Crystal record: Au4InSn (R3)

The starting structure is that of Au5Sn (R32), with 1/5 of the Au replaced by In in one ordered arrangement.

We optimised the atoms and lattice with plane-wave PBEsol in VASP, keeping the symmetry. For comparison we relaxed it with the machine-learned potential PET-OMat-S.

Computing times, on virtual CPUs of a shared server
Method | k-points | One run
PBEsol (VASP) | 8×8×8 | 3.3 min on 2 CPUs
PET-OMat-S | n/a | under 1 s on 1 CPU
One run is the wall time to compute the 6-atom cell from scratch, at fixed geometry with those k-points, plus any analysis of its bands, orbitals and charges, which differs between methods.

A machine-learned potential finds that this structure, once disturbed, distorts and gains at least 21 meV per atom. The density of states is a broadened average over interpolated bands, and can be 20% or more from the value at the Fermi level itself.

The crystal is trigonal (R3). Its primitive cell in fractional coordinates:
a, b, c = 5.468, 5.468, 5.468 Å; α, β, γ = 60.39°, 60.39°, 60.39°
In 0.3017 0.3017 0.3017
Sn 0.0329 0.0329 0.0329
Au 0.1674 0.754 0.5774
Au 0.754 0.5774 0.1674
Au 0.5774 0.1674 0.754
Au 0.6666 0.6666 0.6666

Method | Formation energy (eV/atom) | Volume per atom (Å³) | Density of states at E_F (states/eV per atom)
PBEsol | −0.105 | 19.44 | 0.29
PET-OMat-S | −0.116 | 20.64 | n/a

It has no band gap in PBEsol.

At 0 K, PET-OMat-S finds a vibration that is very soft or unstable.